Relaxed structures: InGaAlAs3

The outermost plane of As on both faces of a (10-10) film of InGaAlAs3 was replaced by P or Sb. The film has 24 atoms in its cell. They relaxed, at the in-plane lattice that an earlier step gave it.

A (10-10) film of InGaAlAs3, about 7 Å thick (on the ordered crystal's own axes), relaxed in PBEsol:
24
Lattice="4.0923 0 0 0 20.2631 0 0 0 17.7249" pbc="T T F"
As 2.046 4.328 6.114
As 2.046 10.694 6.303
As 2.046 17.742 6.277
In 2.046 13.145 6.987
Ga 2.046 6.482 7.105
Al 2.046 19.945 7.178
Ga 0 17.123 7.535
In 0 3.629 7.586
Al 0 10.196 7.614
As 0 14.592 7.586
As 0 0.9 7.729
As 0 7.666 7.768
As 0 11.032 9.996
As 0 17.798 9.957
Al 0 0.065 10.111
As 0 4.46 10.138
In 0 13.76 10.139
Ga 0 6.992 10.19
Al 2.046 9.814 10.547
Ga 2.046 16.613 10.62
In 2.046 3.013 10.738
As 2.046 0.562 11.422
As 2.046 7.611 11.448
As 2.046 14.46 11.611

A (10-10) film of InGaAlAs3, about 7 Å thick (on the ordered crystal's own axes), relaxed in r2SCAN:
24
Lattice="4.0923 0 0 0 20.2631 0 0 0 17.7249" pbc="T T F"
As 2.046 4.343 6.101
As 2.046 10.706 6.293
As 2.046 17.759 6.272
In 2.046 13.165 6.94
Ga 2.046 6.492 7.085
Al 2.046 19.966 7.132
Ga 0 17.11 7.51
In 0 3.607 7.556
Al 0 10.175 7.58
As 0 14.585 7.6
As 0 0.88 7.747
As 0 7.655 7.775
As 0 11.011 9.978
As 0 17.786 9.95
Al 0 0.044 10.145
As 0 4.453 10.125
Ga 0 6.978 10.215
In 0 13.739 10.169
Al 2.046 9.834 10.592
Ga 2.046 16.623 10.64
In 2.046 3.033 10.785
As 2.046 0.575 11.432
As 2.046 7.627 11.452
As 2.046 14.474 11.624

A (10-10) film of InGaAlAs3, about 7 Å thick (on the ordered crystal's own axes), with P for the outermost As, relaxed in PBEsol:
24
Lattice="4.0923 0 0 0 20.2631 0 0 0 18.4995" pbc="T T F"
P 2.046 4.351 6.658
P 2.046 10.728 6.88
P 2.046 17.76 6.854
In 2.046 13.124 7.406
Ga 2.046 6.462 7.493
Al 2.046 19.925 7.575
In 0 3.63 7.972
Al 0 10.202 8.025
As 0 14.584 7.956
Ga 0 17.125 7.955
As 0 0.891 8.077
As 0 7.659 8.112
As 0 11.023 10.423
As 0 17.791 10.387
Al 0 0.07 10.475
As 0 4.453 10.543
Ga 0 6.994 10.545
In 0 13.762 10.527
Al 2.046 9.793 10.924
Ga 2.046 16.594 11.007
In 2.046 2.993 11.093
P 2.046 0.596 11.62
P 2.046 7.629 11.646
P 2.046 14.482 11.842

A (10-10) film of InGaAlAs3, about 7 Å thick (on the ordered crystal's own axes), with Sb for the outermost As, relaxed in PBEsol:
24
Lattice="4.0923 0 0 0 20.2631 0 0 0 18.4995" pbc="T T F"
Sb 2.046 4.293 6.234
Sb 2.046 10.636 6.343
Sb 2.046 17.735 6.334
In 2.046 13.191 7.287
Ga 2.046 6.526 7.492
Al 2.046 20.016 7.542
Ga 0 17.101 7.846
Al 0 10.155 7.943
In 0 3.613 7.978
As 0 14.596 7.999
As 0 0.918 8.216
As 0 7.661 8.255
As 0 17.793 10.244
As 0 11.049 10.284
As 0 4.465 10.5
In 0 13.745 10.522
Al 0 0.024 10.557
Ga 0 6.97 10.653
Al 2.046 9.885 10.958
Ga 2.046 16.657 11.007
In 2.046 3.059 11.212
Sb 2.046 0.504 12.156
Sb 2.046 7.604 12.165
Sb 2.046 14.424 12.266

A (10-10) film of InGaAlAs3, about 7 Å thick (on the ordered crystal's own axes), with Sb for the outermost As, relaxed in r2SCAN:
24
Lattice="4.0923 0 0 0 20.2631 0 0 0 18.4995" pbc="T T F"
Sb 2.046 4.309 6.214
Sb 2.046 10.644 6.324
Sb 2.046 17.755 6.318
In 2.046 13.212 7.238
Ga 2.046 6.539 7.472
Al 2.046 20.046 7.497
Ga 0 17.085 7.817
Al 0 10.129 7.913
In 0 3.592 7.952
As 0 14.586 8.01
As 0 0.898 8.235
As 0 7.647 8.268
As 0 17.779 10.232
As 0 11.03 10.265
As 0 4.455 10.49
In 0 13.723 10.547
Al 0 20.26 10.586
Ga 0 6.953 10.682
Al 2.046 9.914 11.002
Ga 2.046 16.671 11.027
In 2.046 3.08 11.262
Sb 2.046 0.512 12.175
Sb 2.046 7.623 12.181
Sb 2.046 14.44 12.286
